Relaxed structures: AgCuZnSnTe4

In AgCuZnSnTe4, one Zn atom in 5 was replaced by Ga or Au. All runs used one cell of 40 atoms, in which the atoms and the lattice relaxed.

Ga substituting for Zn in AgCuZnSnTe4 (I-4), 1 in 5, relaxed in r2SCAN:
{"group": "I-4", "cell": {"a": 14.009, "c": 12.461}, "sites": [["Ag", "2a", 0, 0, 0], ["Ag", "8g", 0.0988, 0.7013, 0.5002], ["Cu", "2b", 0, 0, 0.5], ["Cu", "8g", 0.1005, 0.6986, 0.0002], ["Ga", "2d", 0, 0.5, 0.75], ["Sn", "2c", 0, 0.5, 0.25], ["Sn", "8g", 0.1013, 0.1973, 0.7482], ["Te", "8g", 0.0402, 0.3539, 0.8809], ["Te", "8g", 0.0452, 0.8388, 0.1175], ["Te", "8g", 0.0544, 0.8612, 0.6199], ["Te", "8g", 0.0598, 0.3462, 0.3798], ["Te", "8g", 0.2398, 0.7542, 0.882], ["Zn", "8g", 0.1, 0.2004, 0.249]]}

Ga substituting for Zn in AgCuZnSnTe4 (I-4), 1 in 5, relaxed in PBEsol:
{"group": "I-4", "cell": {"a": 13.898, "c": 12.303}, "sites": [["Ag", "2a", 0, 0, 0], ["Ag", "8g", 0.0989, 0.7012, 0.5003], ["Cu", "2b", 0, 0, 0.5], ["Cu", "8g", 0.1007, 0.6989, 0.0003], ["Ga", "2d", 0, 0.5, 0.75], ["Sn", "2c", 0, 0.5, 0.25], ["Sn", "8g", 0.1014, 0.1974, 0.7479], ["Te", "8g", 0.0405, 0.3539, 0.8835], ["Te", "8g", 0.0444, 0.8392, 0.1159], ["Te", "8g", 0.0554, 0.8611, 0.6179], ["Te", "8g", 0.0597, 0.3451, 0.3819], ["Te", "8g", 0.2399, 0.7556, 0.8839], ["Zn", "8g", 0.0998, 0.2004, 0.2492]]}

Au substituting for Zn in AgCuZnSnTe4 (I-4), 1 in 5, relaxed in r2SCAN:
{"group": "I-4", "cell": {"a": 13.966, "c": 12.456}, "sites": [["Ag", "2a", 0, 0, 0], ["Ag", "8g", 0.1016, 0.7003, 0.4981], ["Au", "2d", 0, 0.5, 0.75], ["Cu", "2b", 0, 0, 0.5], ["Cu", "8g", 0.0991, 0.7013, 0.9998], ["Sn", "2c", 0, 0.5, 0.25], ["Sn", "8g", 0.0982, 0.1989, 0.7528], ["Te", "8g", 0.0413, 0.3504, 0.8832], ["Te", "8g", 0.0443, 0.8395, 0.1203], ["Te", "8g", 0.0536, 0.8596, 0.6187], ["Te", "8g", 0.0602, 0.3478, 0.3815], ["Te", "8g", 0.2396, 0.7506, 0.8786], ["Zn", "8g", 0.1018, 0.2008, 0.2512]]}

Au substituting for Zn in AgCuZnSnTe4 (I-4), 1 in 5, relaxed in PBEsol:
{"group": "I-4", "cell": {"a": 13.898, "c": 12.251}, "sites": [["Ag", "2a", 0, 0, 0], ["Ag", "8g", 0.1019, 0.7001, 0.4982], ["Au", "2d", 0, 0.5, 0.75], ["Cu", "2b", 0, 0, 0.5], ["Cu", "8g", 0.099, 0.7011, 0], ["Sn", "2c", 0, 0.5, 0.25], ["Sn", "8g", 0.0987, 0.1983, 0.752], ["Te", "8g", 0.0411, 0.3525, 0.8845], ["Te", "8g", 0.0421, 0.8392, 0.1177], ["Te", "8g", 0.0558, 0.8597, 0.6165], ["Te", "8g", 0.06, 0.346, 0.3841], ["Te", "8g", 0.239, 0.7528, 0.881], ["Zn", "8g", 0.1015, 0.2012, 0.2515]]}
